Computed properties of BeCd2Zn2Se5 (Imm2)

BeCd2Zn2Se5 was built from MgCd2Zn2Te5 (Imm2; itself made from CdTe by substitution) by replacing Mg by Be, then replacing Te by Se.

How was it computed?
We optimised the atoms and lattice with plane-wave r2SCAN in our DFT code, keeping the symmetry. We then ran the hybrid HSE06 (our DFT code) on the result. For comparison we relaxed it with PBEsol (our DFT code).

Computing times, on virtual CPUs of a shared Intel Xeon server
Method | k-points | One run
r2SCAN (our DFT code) | 7×7×7 | 4.5 min on 2 CPUs
PBEsol (our DFT code) | 7×7×7 | 2.9 min on 2 CPUs
SCAN+rVV10 (VASP) | 7×7×7 | not given
TPSS (VASP) | 7×7×7 | not given
r2SCANh (our DFT code) | 4×4×4 | 2.8 min on 4 CPUs
HSE06 (our DFT code) | 4×4×4 | 3.9 min on 2 CPUs
One run is the wall time to compute the 10-atom cell from scratch, at fixed geometry with those k-points, plus any analysis of its bands, orbitals and charges, which differs between methods.

Where are the atoms?
{"space_group": "Imm2 (No. 44)", "abc_angstrom": [4.022, 4.022, 29.421], "angles": [90, 90, 90], "sites": [["Be", "2a", 0, 0, 0.7965], ["Zn", "2a", 0, 0, 0.9983], ["Zn", "2a", 0, 0, 0.2085], ["Cd", "2a", 0, 0, 0.6035], ["Cd", "2a", 0, 0, 0.3932], ["Se", "2b", 0, 0.5, 0.1609], ["Se", "2b", 0.5, 0, 0.2568], ["Se", "2b", 0, 0.5, 0.3355], ["Se", "2b", 0.5, 0, 0.4507], ["Se", "2b", 0.5, 0, 0.046]]}

What does the calculation predict?
Band gap (eV): r2SCAN gives 1.63, HSE06 gives 2.12, PBEsol gives 1.06
Formation energy (eV/atom): r2SCAN gives −0.788, PBEsol gives −0.616
Volume per atom (Å³): r2SCAN gives 23.80, PBEsol gives 23.30
Mean static permittivity: r2SCAN gives 9.8
Bulk modulus (GPa): PBEsol gives 62
Harmonic-mean electron mass (m_e): r2SCAN gives 0.137, PBEsol gives 0.103

In r2SCAN the gap is direct; the valence edge is mainly Se p; the conduction edge is mainly Cd s, Se s and Zn s.

What is known of its stability?
At 0 K, r2SCAN finds no imaginary vibration at the zone centre.